Crystal record: Sc3FeSi3 (Pnma)

The starting structure is that of Sc3RuSi3 (Pnma), with Ru replaced by Fe.

Method
VASP relaxed the atoms and the lattice in PBE, with PBE PAW potentials (Si, Sc_sv, Fe_pv), a 520 eV cutoff, Gaussian smearing of 0.1 eV and 2×7×3 k-points along the computed cell's own vectors. The spins are collinear and spin–orbit coupling is left out, so no moment has an orbital part. An atom's moment is the part within a sphere round it, so the atoms' moments needn't add up to the cell's.

Computing times, on virtual CPUs of a shared server
Method | k-points | Work | Runs | Total CPU time
PBE (VASP) | 2×7×3 | 1 cell of 28 atoms, relaxed | 4 | 6.7 h
A total includes any relaxation, mostly from another method's geometry, and further runs for band edges, spin states, other properties or references, whose cells and meshes can differ.

The PBE formation energy is against the pure elements, each relaxed by the same method, and has no fitted corrections. In a test on known compounds, such values lay typically 0.05 eV per atom from measured enthalpies, and over 0.18 in one case of ten. It doesn't show whether the crystal is stable against other compounds.

Structure
The crystal is orthorhombic (Pnma). Its 28-atom cell in fractional coordinates:
a, b, c = 11.641, 3.995, 10.007 Å; α, β, γ = 90°, 90°, 90°
Si 0.821 0.25 0.003
Si 0.321 0.25 0.497
Si 0.179 0.75 0.997
Si 0.679 0.75 0.503
Si 0.8385 0.25 0.2538
Si 0.3385 0.25 0.2462
Si 0.1615 0.75 0.7462
Si 0.6615 0.75 0.7538
Si 0.5459 0.25 0.2006
Si 0.0459 0.25 0.2994
Si 0.4541 0.75 0.7994
Si 0.9541 0.75 0.7006
Sc 0.0263 0.25 0.8816
Sc 0.5263 0.25 0.6184
Sc 0.9737 0.75 0.1184
Sc 0.4737 0.75 0.3816
Sc 0.6007 0.25 0.9211
Sc 0.1007 0.25 0.5789
Sc 0.3993 0.75 0.0789
Sc 0.8993 0.75 0.4211
Sc 0.7999 0.25 0.6616
Sc 0.2999 0.25 0.8384
Sc 0.2001 0.75 0.3384
Sc 0.7001 0.75 0.1616
Fe 0.6772 0.25 0.39
Fe 0.1772 0.25 0.11
Fe 0.3228 0.75 0.61
Fe 0.8228 0.75 0.89

Spin moments in μB, in the same order of atoms:
PBE: 0.00 0.00 0.00 0.00 0.00 0.00 0.00 0.00 0.00 0.00 0.00 0.00 0.00 0.00 0.00 0.00 0.00 0.00 0.00 0.00 0.00 0.00 0.00 0.00 0.00 0.00 0.00 0.00

Results
Net spin moment of the 28-atom cell: PBE gives 0.00 μB
Formation energy: PBE gives −0.764 eV/atom
Volume: PBE gives 16.62 Å³ per atom

In PBE the state given has no atom with a moment of 0.1 μB or more, and no gap or one of under 0.1 eV. Its spins started with sizes of 3 μB on Fe. The crystal was first relaxed from a start with parallel spins, and two other patterns of signs were then tried at that geometry. Both ended with much the same moments as the first. An order that wasn't tried may lie lower. The relaxation kept the symmetry of the atoms and their starting spins. Any distortions of under 0.02 Å were then averaged out.